Y2RhZn6 (P-3m1)

The starting structure is a calculated one from the Alexandria database (agm005752374).

How was it computed?
Structure relaxed by r2SCAN in our DFT code. Also run on that structure: the hybrid HSE06 (our DFT code). Relaxed separately: PBEsol (our DFT code) and the machine-learned potential SevenNet-0.

Computing times, on virtual CPUs of a shared AMD EPYC server
Method | k-points | One run
r2SCAN (our DFT code) | 6×6×5 | 40 s on 1 CPU
r2SCAN (VASP) | 6×6×5 | not given
PBEsol (our DFT code) | 6×6×5 | 24 s on 1 CPU
r2SCAN+SOC (our DFT code) | 6×6×5 | 43 s on 2 CPUs
HSE06 (our DFT code) | 6×6×5 | 55 s on 4 CPUs
HSE12s (our DFT code) | 6×6×5 | 59 s on 4 CPUs
SevenNet-0 | n/a | under 1 s on 1 CPU
One run is the wall time to compute the 9-atom cell from scratch, at fixed geometry with those k-points, plus any analysis of its bands, orbitals and charges, which differs between methods.

HSE06 tends to make a metal's bands too wide and its moments too large, so a GGA is often nearer to measurement. The density of states is a broadened average over interpolated bands, and can be 20% or more from the value at the Fermi level itself.

Where are the atoms?
data_Y2RhZn6
_symmetry_space_group_name_H-M 'P-3m1'
_symmetry_Int_Tables_number 164
_cell_length_a 5.617
_cell_length_b 5.617
_cell_length_c 5.725
_cell_angle_alpha 90
_cell_angle_beta 90
_cell_angle_gamma 120
loop_
_atom_site_label
_atom_site_fract_x
_atom_site_fract_y
_atom_site_fract_z
Zn1 0.3531 0.1766 0.3323
Y1 0.3333 0.6667 0.1492
Rh1 0 0 0

What does the calculation predict?
Property | r2SCAN | HSE06 | PBEsol | SevenNet-0
Formation energy (eV/atom) | −0.443 | n/a | −0.410 | −0.452
Volume per atom (Å³) | 17.38 | n/a | 16.98 | 18.15
Bulk modulus (GPa) | n/a | n/a | 97 | 82
Density of states at E_F (states/eV per atom) | 0.55 | 0.49 | 0.59 | n/a
Shear modulus (GPa) | n/a | n/a | 25 | 10
Debye temperature from elasticity (K) | n/a | n/a | 244 | 154
Highest phonon at Γ (cm⁻¹) | n/a | n/a | 240 | 201

It has no band gap in r2SCAN, and the states at the Fermi level are mainly Y d and Zn p. It has none in HSE06 or HSE12s either.

What is known of its stability?
At 0 K, PBEsol finds no imaginary vibration at the zone centre, though SevenNet-0 finds it unstable, with imaginary vibration in a supercell of 72 atoms (down to 25i cm⁻¹).